Relaxed structures: LaC2

Films of LaC2 with (110) faces were cut to different thicknesses. Each has the bulk's composition, and bare surfaces. The in-plane lattice was held at the bulk's, and all atoms relaxed.

The (110) surface of LaC2 (I4/mmm), 8.4 Å film, relaxed in PBE:
9
Lattice="4.3144 0 0 -0.6954 4.258 0 0 0 18.5881" pbc="T T F"
C 3.824 0.416 6.452
C -0.206 3.842 6.452
La 1.809 2.129 6.665
La 0 0 9.294
C 2.311 1.703 9.294
C 1.308 2.555 9.294
La 1.809 2.129 11.923
C 3.824 0.416 12.136
C -0.206 3.842 12.136

The (110) surface of LaC2 (I4/mmm), 14.0 Å film, relaxed in PBE:
15
Lattice="4.3144 0 0 -0.6954 4.258 0 0 0 24.1763" pbc="T T F"
C 3.824 0.417 6.468
C -0.205 3.841 6.468
La 1.809 2.129 6.652
La 0 0 9.324
C 2.306 1.707 9.295
C 1.313 2.551 9.295
C 3.822 0.419 12.088
La 1.809 2.129 12.088
C -0.203 3.839 12.088
La 0 0 14.852
C 2.306 1.707 14.881
C 1.313 2.551 14.881
La 1.809 2.129 17.524
C 3.824 0.417 17.708
C -0.205 3.841 17.708

The (110) surface of LaC2 (I4/mmm), 16.8 Å film, relaxed in PBE:
18
Lattice="4.3144 0 0 -0.6954 4.258 0 0 0 26.9703" pbc="T T F"
C 3.824 0.417 6.477
C -0.205 3.841 6.477
La 1.809 2.129 6.653
La 0 0 9.333
C 2.306 1.707 9.295
C 1.313 2.551 9.295
C 3.821 0.419 12.102
La 1.809 2.129 12.082
C -0.202 3.839 12.102
La 0 0 14.888
C 2.302 1.71 14.869
C 1.317 2.548 14.869
La 1.809 2.129 17.638
C 3.817 0.422 17.675
C -0.199 3.836 17.675
La 0 0 20.318
C 2.3 1.712 20.493
C 1.319 2.546 20.493
